Relaxed structures from a DFT study of P on N's site in Si3N4 (P63/m); 6h N site, neutral, P relaxed off the site

They can include metastable forms, forms that only their symmetry keeps from distorting, and reference structures, such as a clean host or a free molecule. Many lattices were held, and may come from another functional.

A supercell with the defect (47 N, 1 P and 36 Si atoms), relaxed in r2SCAN:
84
Lattice="3.8027 -6.5864 5.8111 -7.6053 0 5.8111 -3.8027 -6.5864 -5.8111" pbc="T T T"
N -2.786 -8.735 -2.177
N -6.174 -6.386 -2.184
N -2.441 -4.617 -2.118
N -1.207 -10.854 -0.789
N -8.829 -6.864 -0.787
Si -3.594 -9.269 -0.736
N -5.166 -8.549 -0.729
N -1.424 -6.769 -0.718
Si -6.203 -5.442 -0.725
Si -1.593 -5.046 -0.684
N -4.816 -4.409 -0.71
N -1.361 -1.955 -0.729
Si -0.529 -10.3 0.729
N -7.571 -8.809 0.727
N -2.779 -8.776 0.733
N -0.047 -8.679 0.745
Si -5.998 -8.111 0.726
Si -8.924 -7.743 0.727
Si -1.432 -7.666 0.744
N -6.174 -6.387 0.728
Si -4.007 -3.91 0.735
N -3.789 -2.197 0.711
Si -2.2 -1.503 0.722
N -2.421 -4.602 0.758
Si -2.477 -12.013 2.193
N -3.863 -10.989 2.166
Si -3.603 -9.279 2.19
N -5.174 -8.556 2.185
N -8.831 -6.854 2.239
N -1.439 -6.762 2.203
Si -6.208 -5.447 2.183
Si 1.382 -5.42 2.178
Si -1.584 -5.04 2.201
N -7.585 -4.393 2.204
N -4.818 -4.419 2.177
N 0.008 -4.371 2.186
Si -7.397 -2.675 2.181
Si 0.233 -2.65 2.172
N -1.355 -1.958 2.166
N -1.206 -10.844 2.25
Si -9.131 -5.138 2.318
N -6.266 -11.268 3.568
Si -7.832 -10.511 3.633
Si -0.23 -10.483 3.641
N -0.004 -8.771 3.634
N -2.811 -8.743 3.64
Si -6.005 -8.114 3.642
Si 1.589 -8.105 3.634
Si -1.396 -7.743 3.633
N -6.174 -6.388 3.645
N 1.405 -6.379 3.625
N -2.436 -4.626 3.638
Si -4.01 -3.93 3.625
N -6.579 -2.169 3.625
N -3.766 -2.234 3.584
Si -2.192 -1.525 3.622
Si -5.138 -1.204 3.596
N -7.577 -8.814 3.681
Si -8.949 -7.776 3.67
Si -5.327 -11.74 4.945
N -3.785 -10.983 5.056
Si -3.6 -9.266 5.09
N -5.194 -8.585 5.106
N -1.411 -6.804 5.082
Si -6.223 -5.425 5.086
Si 1.32 -5.425 5.069
Si -1.623 -5.086 5.079
N -7.603 -4.378 5.097
N -4.833 -4.399 5.074
N -0.054 -4.392 5.087
Si -7.377 -2.656 5.088
P -6.699 -11.81 6.538
N -2.785 -8.776 6.538
Si -6.027 -8.095 6.544
Si -1.375 -7.763 6.522
N -6.185 -6.37 6.54
N 1.398 -6.361 6.535
N -2.469 -4.663 6.512
Si -4.023 -3.92 6.529
N -6.552 -2.152 6.534
Si -1.632 -5.107 7.941
N -5.192 -8.575 7.988
N -1.39 -6.821 7.967
N -4.831 -4.398 7.981

A supercell with the defect (119 N, 1 P and 90 Si atoms), relaxed in r2SCAN:
210
Lattice="0 -13.1728 0 -11.408 -6.5864 0 0 0 -14.5277" pbc="T T T"
P -10.501 -18.38 -13.8
N -6.596 -15.354 -13.8
N -3.795 -15.355 -13.8
Si -9.836 -14.674 -13.8
Si -5.189 -14.335 -13.8
N -9.994 -12.949 -13.8
N -2.407 -12.936 -13.8
N -6.265 -11.241 -13.8
Si -7.824 -10.505 -13.8
Si -0.534 -10.286 -13.8
N -7.577 -8.805 -13.8
N -2.781 -8.766 -13.8
N -10.361 -8.732 -13.8
N -0.057 -8.662 -13.8
Si -6.002 -8.107 -13.8
Si -8.929 -7.739 -13.8
Si -1.443 -7.646 -13.8
N -6.169 -6.379 -13.8
N -2.418 -4.584 -13.8
Si -4.007 -3.898 -13.8
Si -2.204 -1.491 -13.8
N -9.005 -15.163 -12.355
N -3.86 -10.975 -12.351
Si -7.406 -15.847 -12.346
N -5.22 -13.39 -12.347
Si -10.03 -12.004 -12.344
Si -2.482 -12.002 -12.33
Si -5.43 -11.672 -12.349
N -11.403 -10.952 -12.348
N -8.629 -10.991 -12.34
N -1.205 -10.84 -12.277
Si -3.6 -9.267 -12.336
Si -11.18 -9.233 -12.349
N -5.174 -8.551 -12.345
N -8.836 -6.856 -12.285
N -1.453 -6.749 -12.331
Si -6.202 -5.439 -12.343
Si -1.592 -5.023 -12.338
N -7.586 -4.392 -12.321
N -4.81 -4.405 -12.347
N -1.364 -1.948 -12.349
Si -9.132 -18.314 -12.205
N -3.804 -15.362 -10.895
N -6.599 -15.345 -10.893
Si -9.826 -14.69 -10.894
Si -5.191 -14.331 -10.892
N -10.005 -12.965 -10.898
N -2.399 -12.962 -10.891
N -6.243 -11.24 -10.888
Si -7.812 -10.524 -10.882
Si -0.233 -10.483 -10.883
N -10.377 -8.756 -10.886
N -0.01 -8.768 -10.894
N -2.804 -8.739 -10.887
Si -6.001 -8.113 -10.886
Si -8.94 -7.787 -10.857
Si -1.398 -7.728 -10.892
N -6.17 -6.386 -10.886
N -2.424 -4.587 -10.883
Si -4.014 -3.903 -10.889
Si -2.21 -1.514 -10.895
N -10.056 -17.815 -10.825
N -7.573 -8.824 -10.848
Si -9.204 -18.26 -9.397
Si -7.402 -15.854 -9.44
N -8.985 -15.145 -9.443
N -5.21 -13.386 -9.438
Si -10.033 -12.022 -9.439
Si -2.423 -12.014 -9.436
Si -5.394 -11.663 -9.439
N -8.628 -11.012 -9.433
N -3.806 -10.978 -9.444
N -1.028 -10.991 -9.426
Si -11.197 -9.259 -9.441
Si -3.593 -9.26 -9.436
N -5.174 -8.563 -9.431
N -8.992 -6.81 -9.42
N -1.414 -6.786 -9.437
Si -6.221 -5.436 -9.437
Si -1.593 -5.061 -9.436
N -7.612 -4.401 -9.433
N -4.825 -4.406 -9.439
N -0.001 -4.389 -9.44
N -1.372 -1.963 -9.443
N -10.042 -17.799 -7.966
N -6.59 -15.354 -7.989
Si -9.819 -14.696 -7.988
Si -5.186 -14.335 -7.988
N -10.008 -12.974 -7.988
N -2.396 -12.969 -7.987
N -6.231 -11.214 -7.988
Si -7.815 -10.511 -7.985
Si -0.215 -10.501 -7.981
N -10.39 -8.769 -7.985
N -7.603 -8.797 -7.976
N -2.782 -8.764 -7.986
N -0.001 -8.785 -7.987
Si -6.014 -8.114 -7.985
Si -8.981 -7.758 -7.977
Si -1.382 -7.743 -7.988
N -6.191 -6.388 -7.986
N -2.43 -4.615 -7.985
Si -4.014 -3.912 -7.987
N -3.802 -2.198 -7.988
Si -2.212 -1.519 -7.989
Si -9.195 -18.252 -6.536
Si -7.397 -15.854 -6.536
N -8.981 -15.146 -6.536
N -5.214 -13.386 -6.536
Si -10.032 -12.024 -6.536
Si -2.425 -12.02 -6.536
Si -5.395 -11.661 -6.536
N -8.625 -11.012 -6.536
N -3.806 -10.981 -6.536
N -1.028 -10.997 -6.536
Si -11.202 -9.267 -6.536
Si -3.592 -9.265 -6.536
N -5.175 -8.563 -6.536
N -9.008 -6.802 -6.536
N -1.412 -6.794 -6.536
Si -6.222 -5.438 -6.536
Si -1.595 -5.07 -6.536
N -7.605 -4.399 -6.536
N -4.823 -4.412 -6.536
N -0.003 -4.396 -6.536
N -1.375 -1.97 -6.536
N -10.042 -17.799 -5.105
N -6.59 -15.354 -5.083
Si -9.819 -14.696 -5.084
Si -5.186 -14.334 -5.084
N -10.008 -12.974 -5.083
N -2.396 -12.969 -5.084
N -6.231 -11.214 -5.083
Si -7.815 -10.511 -5.086
Si -0.215 -10.501 -5.091
N -10.39 -8.769 -5.087
N -7.603 -8.797 -5.095
N -2.782 -8.764 -5.086
N -0.001 -8.785 -5.084
Si -6.014 -8.114 -5.087
Si -8.981 -7.758 -5.095
Si -1.382 -7.743 -5.084
N -6.191 -6.388 -5.085
N -2.43 -4.615 -5.086
Si -4.014 -3.912 -5.085
N -3.802 -2.198 -5.084
Si -2.212 -1.519 -5.083
Si -9.204 -18.26 -3.675
N -8.992 -6.81 -3.651
Si -7.402 -15.854 -3.632
N -8.985 -15.145 -3.628
N -5.21 -13.386 -3.633
Si -10.033 -12.022 -3.633
Si -2.423 -12.014 -3.636
Si -5.394 -11.663 -3.632
N -8.628 -11.012 -3.638
N -3.806 -10.978 -3.628
N -1.028 -10.991 -3.645
Si -11.197 -9.259 -3.631
Si -3.593 -9.26 -3.636
N -5.174 -8.563 -3.64
N -1.414 -6.786 -3.635
Si -6.221 -5.436 -3.635
Si -1.593 -5.061 -3.635
N -7.612 -4.401 -3.639
N -4.825 -4.406 -3.632
N -0.001 -4.389 -3.631
N -1.372 -1.963 -3.629
N -10.056 -17.815 -2.246
N -3.804 -15.362 -2.177
N -6.599 -15.345 -2.178
Si -9.826 -14.69 -2.178
Si -5.191 -14.331 -2.18
N -10.005 -12.965 -2.173
N -2.399 -12.962 -2.18
N -6.243 -11.24 -2.184
Si -7.812 -10.524 -2.19
Si -0.233 -10.483 -2.189
N -10.377 -8.756 -2.186
N -7.573 -8.824 -2.223
N -0.01 -8.768 -2.178
N -2.804 -8.739 -2.185
Si -6.001 -8.113 -2.186
Si -8.94 -7.787 -2.214
Si -1.398 -7.728 -2.18
N -6.17 -6.386 -2.185
N -2.424 -4.587 -2.189
Si -4.014 -3.903 -2.183
Si -2.21 -1.514 -2.177
Si -9.132 -18.314 -0.866
N -1.205 -10.84 -0.794
N -8.836 -6.856 -0.786
N -7.586 -4.392 -0.75
Si -7.406 -15.847 -0.726
N -9.005 -15.163 -0.717
N -5.22 -13.39 -0.724
Si -10.03 -12.004 -0.727
Si -2.482 -12.002 -0.742
Si -5.43 -11.672 -0.722
N -11.403 -10.952 -0.724
N -8.629 -10.991 -0.732
N -3.86 -10.975 -0.72
Si -3.6 -9.267 -0.736
Si -11.18 -9.233 -0.723
N -5.174 -8.551 -0.727
N -1.453 -6.749 -0.741
Si -6.202 -5.439 -0.729
Si -1.592 -5.023 -0.733
N -4.81 -4.405 -0.725
N -1.364 -1.948 -0.723

A supercell with the defect (47 N, 1 P and 36 Si atoms), relaxed in HSE06:
84
Lattice="3.7991 -6.5802 5.8041 -7.5982 0 5.8041 -3.7991 -6.5802 -5.8041" pbc="T T T"
N -2.786 -8.726 -2.171
N -6.175 -6.381 -2.178
N -2.446 -4.61 -2.111
N -1.213 -10.844 -0.785
N -8.828 -6.853 -0.783
Si -3.592 -9.262 -0.732
N -5.164 -8.54 -0.724
N -1.428 -6.76 -0.714
Si -6.205 -5.437 -0.721
Si -1.598 -5.037 -0.679
N -4.818 -4.404 -0.706
N -1.364 -1.953 -0.725
Si -0.541 -10.287 0.731
N -7.571 -8.798 0.729
N -2.775 -8.771 0.735
N -0.051 -8.67 0.746
Si -5.998 -8.104 0.729
Si -8.922 -7.73 0.729
Si -1.433 -7.656 0.746
N -6.175 -6.38 0.731
Si -4.011 -3.905 0.737
N -3.79 -2.195 0.713
Si -2.203 -1.503 0.725
N -2.426 -4.595 0.761
Si -2.483 -12.003 2.194
N -3.866 -10.979 2.167
Si -3.601 -9.271 2.191
N -5.172 -8.547 2.185
N -8.831 -6.843 2.24
N -1.443 -6.753 2.203
Si -6.21 -5.442 2.184
Si 1.374 -5.414 2.179
Si -1.589 -5.032 2.202
N -7.584 -4.386 2.205
N -4.821 -4.414 2.178
N 0.003 -4.366 2.186
Si -7.393 -2.672 2.182
Si 0.23 -2.647 2.173
N -1.358 -1.956 2.167
N -1.212 -10.835 2.251
Si -9.129 -5.128 2.319
N -6.266 -11.255 3.567
Si -7.832 -10.499 3.632
Si -0.237 -10.472 3.64
N -0.009 -8.762 3.632
N -2.811 -8.734 3.639
Si -6.003 -8.107 3.64
Si 1.583 -8.099 3.633
Si -1.398 -7.733 3.631
N -6.175 -6.382 3.644
N 1.398 -6.374 3.624
N -2.441 -4.62 3.637
Si -4.015 -3.924 3.624
N -6.576 -2.165 3.624
N -3.767 -2.23 3.583
Si -2.194 -1.525 3.622
Si -5.136 -1.2 3.595
N -7.574 -8.804 3.68
Si -8.945 -7.766 3.669
Si -5.328 -11.723 4.941
N -3.786 -10.971 5.053
Si -3.599 -9.256 5.087
N -5.192 -8.576 5.102
N -1.415 -6.795 5.079
Si -6.225 -5.42 5.083
Si 1.311 -5.422 5.066
Si -1.628 -5.078 5.076
N -7.601 -4.372 5.094
N -4.836 -4.393 5.072
N -0.059 -4.387 5.084
Si -7.373 -2.653 5.085
P -6.703 -11.8 6.533
N -2.786 -8.765 6.533
Si -6.026 -8.087 6.539
Si -1.377 -7.753 6.517
N -6.185 -6.364 6.535
N 1.392 -6.356 6.53
N -2.474 -4.655 6.506
Si -4.028 -3.913 6.524
N -6.551 -2.148 6.529
Si -1.637 -5.099 7.934
N -5.191 -8.566 7.981
N -1.394 -6.812 7.96
N -4.834 -4.393 7.975

A supercell with the defect (47 N, 1 P and 36 Si atoms), relaxed in PBEsol:
84
Lattice="3.8129 -6.6042 5.8211 -7.6259 0 5.8211 -3.8129 -6.6042 -5.8211" pbc="T T T"
N -2.787 -8.751 -2.179
N -6.198 -6.414 -2.184
N -2.462 -4.619 -2.121
N -1.233 -10.881 -0.79
N -8.848 -6.866 -0.784
Si -3.591 -9.298 -0.735
N -5.173 -8.579 -0.725
N -1.427 -6.775 -0.717
Si -6.237 -5.465 -0.723
Si -1.608 -5.045 -0.684
N -4.848 -4.421 -0.708
N -1.363 -1.969 -0.727
Si -0.555 -10.323 0.733
N -7.598 -8.828 0.732
N -2.769 -8.806 0.737
N -0.046 -8.703 0.749
Si -6.014 -8.143 0.731
Si -8.947 -7.746 0.732
Si -1.428 -7.676 0.748
N -6.199 -6.413 0.733
Si -4.037 -3.918 0.739
N -3.803 -2.203 0.715
Si -2.206 -1.519 0.727
N -2.441 -4.605 0.762
Si -2.5 -12.056 2.2
N -3.881 -11.019 2.173
Si -3.601 -9.309 2.198
N -5.182 -8.586 2.191
N -8.85 -6.856 2.246
N -1.443 -6.768 2.21
Si -6.243 -5.47 2.19
Si 1.373 -5.442 2.185
Si -1.598 -5.039 2.208
N -7.615 -4.401 2.208
N -4.852 -4.43 2.184
N 0.004 -4.381 2.193
Si -7.409 -2.681 2.189
Si 0.242 -2.657 2.179
N -1.356 -1.972 2.173
N -1.232 -10.871 2.26
Si -9.174 -5.135 2.314
N -6.297 -11.29 3.581
Si -7.87 -10.536 3.644
Si -0.249 -10.509 3.65
N -0.009 -8.795 3.642
Si 1.592 -8.139 3.643
Si -1.396 -7.753 3.642
N 1.401 -6.407 3.634
N -2.457 -4.63 3.647
Si -4.041 -3.936 3.634
N -6.59 -2.169 3.635
N -3.779 -2.238 3.593
Si -2.196 -1.54 3.634
Si -5.147 -1.195 3.606
N -7.6 -8.836 3.693
N -2.812 -8.761 3.65
Si -6.019 -8.146 3.65
Si -8.968 -7.784 3.679
N -6.199 -6.414 3.655
Si -5.359 -11.754 4.968
N -3.803 -11.009 5.071
Si -3.601 -9.29 5.102
N -5.206 -8.617 5.118
N -1.413 -6.809 5.094
Si 1.308 -5.451 5.081
Si -6.254 -5.447 5.098
Si -1.639 -5.087 5.092
N -7.629 -4.387 5.108
N -4.865 -4.408 5.086
N -0.061 -4.404 5.1
Si -7.389 -2.663 5.099
Si -1.374 -7.772 6.536
N 1.397 -6.389 6.549
N -2.492 -4.666 6.527
Si -4.054 -3.923 6.544
N -6.564 -2.151 6.548
P -6.762 -11.876 6.553
N -2.786 -8.793 6.553
Si -6.041 -8.125 6.559
N -6.208 -6.395 6.554
N -5.204 -8.606 8.005
N -1.392 -6.827 7.985
Si -1.648 -5.108 7.959
N -4.862 -4.408 7.999
